Relaxed structures: BiGaO3

In BiGaO3, one Bi atom in 6 was replaced by Mg, Ge or Sn. All runs used one cell of 30 atoms, in which the atoms and the lattice relaxed.

BiGaO3 (Pmc21), relaxed in r2SCAN:
{"group": "Pmc2_1", "cell": {"a": 3.642, "b": 5.855, "c": 6.032}, "sites": [["Bi", "2a", 0, 0.1732, 0.9976], ["Ga", "2b", 0.5, 0.3086, 0.4303], ["O", "2a", 0, 0.2293, 0.3574], ["O", "2b", 0.5, 0.0383, 0.6151], ["O", "2b", 0.5, 0.4376, 0.1123]]}

Mg substituting for Bi in BiGaO3 (Pmc21), 1 in 6, relaxed in r2SCAN:
30
Lattice="0 5.8827 -0.0439 0 -0.046 6.5014 10.3993 0 0" pbc="T T T"
Bi 3.236 0.985 0.062
Bi 7.163 0.985 0.062
O 1.512 2.327 0.114
O 8.887 2.327 0.114
Mg 0 0.878 0.417
O 5.2 2.487 0.638
O 1.757 5.461 0.764
O 8.643 5.461 0.764
O 5.2 5.558 1.019
O 3.294 1.541 2.188
O 7.105 1.541 2.188
O 0 1.454 2.383
Ga 5.2 1.804 2.542
Ga 1.69 1.775 3.106
Ga 8.709 1.775 3.106
Bi 3.529 4.845 3.256
Bi 6.871 4.845 3.256
Bi 0 4.917 3.357
O 5.2 3.353 3.531
O 5.2 0.37 3.862
O 1.692 3.413 3.898
O 8.708 3.413 3.898
O 1.823 0.291 4.198
O 8.577 0.291 4.198
O 3.563 4.38 5.458
O 6.836 4.38 5.458
O 0 4.709 5.489
Ga 1.701 3.987 5.97
Ga 8.699 3.987 5.97
Ga 5.2 4.081 6.336

Mg substituting for Bi in BiGaO3 (Pmc21), 1 in 6, relaxed in PBEsol:
30
Lattice="0 5.8938 -0.0319 0 -0.0337 6.3736 10.4114 0 0" pbc="T T T"
Bi 3.249 0.933 0.018
Bi 7.162 0.933 0.018
O 1.519 2.291 0.122
O 8.892 2.291 0.122
Mg 0 0.837 0.365
O 5.206 2.424 0.573
O 1.776 5.424 0.835
O 8.635 5.424 0.835
O 5.206 5.508 1.047
O 3.314 1.519 2.161
O 7.098 1.519 2.161
O 0 1.442 2.332
Ga 5.206 1.854 2.511
Ga 1.693 1.817 3.036
Ga 8.719 1.817 3.036
Bi 3.532 4.932 3.14
Bi 6.88 4.932 3.14
Bi 0 4.987 3.278
O 5.206 3.424 3.462
O 5.206 0.418 3.837
O 1.684 3.474 3.797
O 8.727 3.474 3.797
O 1.827 0.339 4.157
O 8.584 0.339 4.157
O 3.553 4.412 5.366
O 6.858 4.412 5.366
O 0 4.758 5.436
Ga 1.703 3.977 5.874
Ga 8.708 3.977 5.874
Ga 5.206 4.063 6.191

Ge substituting for Bi in BiGaO3 (Pmc21), 1 in 6, spin-polarized, relaxed in r2SCAN (doubtful: the result may have an error that comes from the set-up or the analysis):
30
Lattice="0 5.9357 -0.058 0 -0.0621 6.7821 10.2534 0 0" pbc="T T T"
Bi 3.355 1.431 0.073
Bi 6.899 1.431 0.073
Ge 0 1.457 0.477
O 1.54 2.832 0.591
O 8.713 2.832 0.591
O 5.127 2.858 0.601
O 1.535 0.09 0.659
O 5.127 0.052 0.676
O 8.718 0.09 0.659
O 3.406 1.477 2.243
O 6.848 1.477 2.243
O 0 1.495 2.328
Ga 5.127 1.459 3.03
Ga 1.73 1.461 3.098
Ga 8.524 1.461 3.098
Bi 0 4.426 3.418
Bi 3.424 4.43 3.491
Bi 6.829 4.43 3.491
O 1.739 3.025 4.027
O 8.515 3.025 4.027
O 1.726 5.848 3.989
O 8.527 5.848 3.989
O 5.127 -0.034 4.109
O 5.127 2.981 4.081
O 0 4.417 5.538
O 3.377 4.438 5.689
O 6.877 4.438 5.689
Ga 1.621 4.363 6.421
Ga 5.127 4.358 6.441
Ga 8.633 4.363 6.421

Ge substituting for Bi in BiGaO3 (Pmc21), 1 in 6, spin-polarized, relaxed in PBEsol (doubtful: the result may have an error that comes from the set-up or the analysis):
30
Lattice="0 5.9144 -0.0197 0 -0.0208 6.4968 10.4229 0 0" pbc="T T T"
O 5.211 2.487 0.332
Ge 0 1.177 0.478
O 1.538 2.501 0.565
O 8.885 2.501 0.565
O 5.211 5.588 0.635
O 1.588 5.691 0.866
O 8.835 5.691 0.866
O 3.56 1.449 2.19
O 6.863 1.449 2.19
O 0 1.392 2.325
Ga 1.8 1.761 2.839
Ga 8.623 1.761 2.839
Ga 5.211 1.737 3.046
Bi 3.427 4.838 3.305
Bi 6.996 4.838 3.305
Bi 0 4.876 3.263
O 1.769 3.385 3.629
O 8.654 3.385 3.629
O 1.82 0.29 4.011
O 8.603 0.29 4.011
O 5.211 3.342 3.961
O 5.211 0.29 4.23
O 0 4.411 5.386
O 3.347 4.471 5.513
O 7.076 4.471 5.513
Ga 5.211 4.053 5.943
Ga 1.625 4.149 6.241
Ga 8.798 4.149 6.241
Bi 3.482 0.986 6.49
Bi 6.941 0.986 6.49

Sn substituting for Bi in BiGaO3 (Pmc21), 1 in 6, spin-polarized, relaxed in r2SCAN:
30
Lattice="0 5.8504 -0.0366 0 -0.0388 6.108 10.8132 0 0" pbc="T T T"
Sn 0 1.017 0.166
O 1.669 2.524 0.603
O 9.144 2.524 0.603
O 5.407 5.64 0.646
O 5.407 2.564 0.659
O 1.756 5.628 0.666
O 9.058 5.628 0.666
O 3.586 1.373 2.131
O 7.227 1.373 2.131
O 0 1.311 2.243
Ga 5.407 1.791 2.589
Ga 1.805 1.764 2.676
Ga 9.009 1.764 2.676
Bi 0 4.83 3.025
Bi 3.608 4.793 3.023
Bi 7.205 4.793 3.023
O 5.407 0.227 3.734
O 1.816 3.287 3.694
O 5.407 3.262 3.719
O 8.997 3.287 3.694
O 1.858 0.192 3.759
O 8.956 0.192 3.759
O 0 4.532 5.161
O 3.591 4.466 5.211
O 7.222 4.466 5.211
Ga 1.763 4.002 5.645
Ga 9.05 4.002 5.645
Ga 5.407 3.999 5.669
Bi 3.576 0.962 6.081
Bi 7.238 0.962 6.081

Sn substituting for Bi in BiGaO3 (Pmc21), 1 in 6, spin-polarized, relaxed in PBEsol:
30
Lattice="0 5.8693 -0.0274 0 -0.0298 6.0419 10.8146 0 0" pbc="T T T"
Sn 0 0.941 0.127
O 1.69 2.471 0.575
O 5.407 2.507 0.606
O 9.124 2.471 0.575
O 1.776 5.581 0.736
O 5.407 5.598 0.706
O 9.039 5.581 0.736
O 3.59 1.376 2.123
O 7.224 1.376 2.123
O 0 1.323 2.212
Ga 1.801 1.809 2.632
Ga 5.407 1.833 2.56
Ga 9.013 1.809 2.632
Bi 0 4.9 2.986
Bi 3.605 4.88 2.964
Bi 7.21 4.88 2.964
O 5.407 3.345 3.631
O 1.799 3.359 3.625
O 9.015 3.359 3.625
O 5.407 0.284 3.748
O 1.854 0.261 3.778
O 8.961 0.261 3.778
O 3.592 4.481 5.164
O 7.223 4.481 5.164
O 0 4.571 5.15
Ga 1.773 3.993 5.595
Ga 5.407 3.996 5.603
Ga 9.041 3.993 5.595
Bi 3.579 0.928 5.99
Bi 7.236 0.928 5.99
